Trigonal Mg2CdZn5Te8 from first principles

This crystal was derived from Mg2CdZn5S8 (R3m; itself made from ZnS by substitution) by replacing S by Te.

How was it computed?
Structure relaxed by PBE in the program VASP. Also run on that structure: LAK (VASP). Relaxed separately: the machine-learned potential PET-OMat-S.

Computing times, on virtual CPUs of a shared server
Method | k-points | One run
PBE (VASP) | 6×6×6 | 2.1 min on 8 CPUs
LAK (VASP) | 6×6×6 | 26 min on 16 CPUs
PET-OMat-S | n/a | under 1 s on 1 CPU
One run is the wall time to compute the 16-atom cell from scratch, at fixed geometry with those k-points, plus any analysis of its bands, orbitals and charges, which differs between methods.

Spin-orbit coupling is left out of the properties listed below, though the crystal holds Te.

Where are the atoms?
The crystal is trigonal (R3m). Its primitive cell in fractional coordinates:
a, b, c = 4.457, 4.457, 29.451 Å; α, β, γ = 90°, 94.34°, 120°
Mg 0.997 0.9985 0.9955
Mg 0.4155 0.2077 0.6232
Te 0.3535 0.6768 0.0303
Te 0.1055 0.5528 0.6583
Te 0.5241 0.762 0.2861
Te 0.9329 0.9665 0.8994
Te 0.3513 0.1756 0.5269
Te 0.1105 0.0552 0.1657
Te 0.5192 0.2596 0.7788
Te 0.9375 0.4688 0.4063
Zn 0.585 0.7925 0.3775
Zn 0.1665 0.5833 0.7498
Zn 0.58 0.29 0.87
Zn 0.9983 0.4992 0.4975
Zn 0.1714 0.0857 0.2571
Cd 0.4182 0.7091 0.1273

What does the calculation predict?
Property | PBE | PET-OMat-S | LAK
Band gap (eV) | 0.91 | n/a | 1.64
Formation energy (eV/atom) | −0.549 | −0.560 | n/a
Volume per atom (Å³) | 31.55 | 31.61 | n/a
Bulk modulus (GPa) | n/a | 39 | n/a
Harmonic-mean electron mass (m_e) | 0.090 | n/a | 0.130

In PBE the gap is direct; the valence edge is mainly Te p; the conduction edge is mainly Zn s and Te s.

What is known of its stability?
At 0 K, PET-OMat-S finds no imaginary vibration in a supercell of 64 atoms.